Relaxed structures: MnFe

In MnFe, every Mn atom was replaced by Ti, Ni, Cu or W. Each began in the structure of MnFe, and the atoms and the lattice relaxed within its symmetry.

TiFe (Cmmm), spin-polarized, relaxed in PBEsol:
{"group": "Cmmm", "cell": {"a": 2.945, "b": 12.767, "c": 4.027}, "sites": [["Fe", "2c", 0, 0.5, 0.5], ["Fe", "4i", 0, 0.3319, 0], ["Ti", "2a", 0, 0, 0], ["Ti", "4j", 0, 0.1614, 0.5]]}

TiFe (Cmmm), spin-polarized, relaxed in r2SCAN (doubtful):
{"group": "Cmmm", "cell": {"a": 3.038, "b": 12.933, "c": 4.159}, "sites": [["Fe", "2c", 0, 0.5, 0.5], ["Fe", "4i", 0, 0.3279, 0], ["Ti", "2a", 0, 0, 0], ["Ti", "4j", 0, 0.1581, 0.5]]}

NiFe (Cmmm), spin-polarized, relaxed in PBEsol:
{"group": "Cmmm", "cell": {"a": 3.525, "b": 10.532, "c": 3.491}, "sites": [["Fe", "2c", 0, 0.5, 0.5], ["Fe", "4i", 0, 0.3352, 0], ["Ni", "2a", 0, 0, 0], ["Ni", "4j", 0, 0.1667, 0.5]]}

NiFe (Cmmm), spin-polarized, relaxed in r2SCAN:
{"group": "Cmmm", "cell": {"a": 3.557, "b": 10.855, "c": 3.489}, "sites": [["Fe", "2c", 0, 0.5, 0.5], ["Fe", "4i", 0, 0.3359, 0], ["Ni", "2a", 0, 0, 0], ["Ni", "4j", 0, 0.1686, 0.5]]}

CuFe (Cmmm), spin-polarized, relaxed in PBEsol:
{"group": "Cmmm", "cell": {"a": 3.632, "b": 10.4, "c": 3.573}, "sites": [["Cu", "2a", 0, 0, 0], ["Cu", "4j", 0, 0.167, 0.5], ["Fe", "2c", 0, 0.5, 0.5], ["Fe", "4i", 0, 0.3334, 0]]}

WFe (Cmmm), relaxed in PBEsol:
{"group": "Cmmm", "cell": {"a": 3.611, "b": 11.706, "c": 3.661}, "sites": [["Fe", "2c", 0, 0.5, 0.5], ["Fe", "4i", 0, 0.3302, 0], ["W", "2a", 0, 0, 0], ["W", "4j", 0, 0.1635, 0.5]]}

WFe (Cmmm), relaxed in r2SCAN:
{"group": "Cmmm", "cell": {"a": 3.624, "b": 11.875, "c": 3.636}, "sites": [["Fe", "2c", 0, 0.5, 0.5], ["Fe", "4i", 0, 0.3296, 0], ["W", "2a", 0, 0, 0], ["W", "4j", 0, 0.1634, 0.5]]}

WFe (Cmmm), relaxed in HSE06:
{"group": "Cmmm", "cell": {"a": 3.639, "b": 12.021, "c": 3.539}, "sites": [["Fe", "2c", 0, 0.5, 0.5], ["Fe", "4i", 0, 0.328, 0], ["W", "2a", 0, 0, 0], ["W", "4j", 0, 0.1627, 0.5]]}

TiFe (Cmmm), held on the lattice of MnFe, spin-polarized, relaxed in PBEsol:
{"group": "Cmmm", "cell": {"a": 3.468, "b": 10.376, "c": 3.474}, "sites": [["Fe", "2c", 0, 0.5, 0.5], ["Fe", "4i", 0, 0.3321, 0], ["Ti", "2a", 0, 0, 0], ["Ti", "4j", 0, 0.1661, 0.5]]}

TiFe (Cmmm), held on the lattice of MnFe, spin-polarized, relaxed in r2SCAN (doubtful):
{"group": "Cmmm", "cell": {"a": 3.451, "b": 11.381, "c": 3.892}, "sites": [["Fe", "2c", 0, 0.5, 0.5], ["Fe", "4i", 0, 0.3294, 0], ["Ti", "2a", 0, 0, 0], ["Ti", "4j", 0, 0.1619, 0.5]]}
